Tetragonal TiMnCo4Sn2 from first principles

This crystal was derived from MnCo2Sn (Fm-3m) by making a 1 + 1 superlattice of Mn and Ti (001) planes.

Structure relaxed by PBEsol in a DFT program. Relaxed separately: the machine-learned potential PET-OMat-S and r2SCAN.

Computing times, on virtual CPUs of a shared AMD EPYC server
Method | k-points | One run
PBEsol | 9×9×6 | 60 s on 1 CPU
r2SCAN | 9×9×6 | 61 s on 1 CPU
PET-OMat-S | n/a | under 1 s on 1 CPU
PBEsol+DMFT (w2dynamics) | 8×8×6 | not given
One run is the wall time to compute the 8-atom cell from scratch, at fixed geometry with those k-points, plus any analysis of its bands, orbitals and charges, which differs between methods. DMFT's k-points and times are for primitive cells, which can have fewer atoms, and one run covers its bands and all the iterations of its loop.

The formation energy's elemental references include antiferromagnetic fcc Mn. Bulk TiMnCo4Sn2 (1 + 1 superlattice) was computed with parallel spins. At its relaxed geometry under PBEsol, the lower of two antiparallel starts ends within 15 meV per magnetic atom, so the true order is left open.

data_TiMnCo4Sn2
_symmetry_space_group_name_H-M 'P4/mmm'
_symmetry_Int_Tables_number 123
_cell_length_a 4.223
_cell_length_b 4.223
_cell_length_c 5.934
_cell_angle_alpha 90
_cell_angle_beta 90
_cell_angle_gamma 90
loop_
_atom_site_label
_atom_site_fract_x
_atom_site_fract_y
_atom_site_fract_z
Ti1 0 0 0
Mn1 0.5 0.5 0.5
Co1 0 0.5 0.2497
Sn1 0.5 0.5 0
Sn2 0 0 0.5

Method | Formation energy (eV/atom) | Spin moment per atom (μB) | Volume per atom (Å³) | Bulk modulus (GPa)
PBEsol | −0.257 | 0.87 | 13.23 | n/a
PET-OMat-S | −0.244 | n/a | 13.81 | 156
r2SCAN | −0.271 | 0.88 | 13.56 | 172

It has no band gap in PBEsol. The hybrid HSE06 in a DFT program has no result, as its electronic state failed the program's own checks. The hybrid HSE12s in a DFT program has no result, as its electronic state failed the program's own checks. Dynamical mean-field theory (PBEsol+DMFT in w2dynamics; U = 7.3 eV and J = 0.88 eV on Co d; U = 6 eV and J = 0.76 eV on Mn d; U = 3.7 eV and J = 0.57 eV on Ti d) describes the paramagnet at 600 K. Such results depend on U and J. The paramagnet is a metal whose carriers scatter off the localised d electrons of Mn, so no mass enhancement is given. It has unscreened d moments of up to 3.6 μB.

At 0 K, r2SCAN finds no imaginary vibration at the zone centre.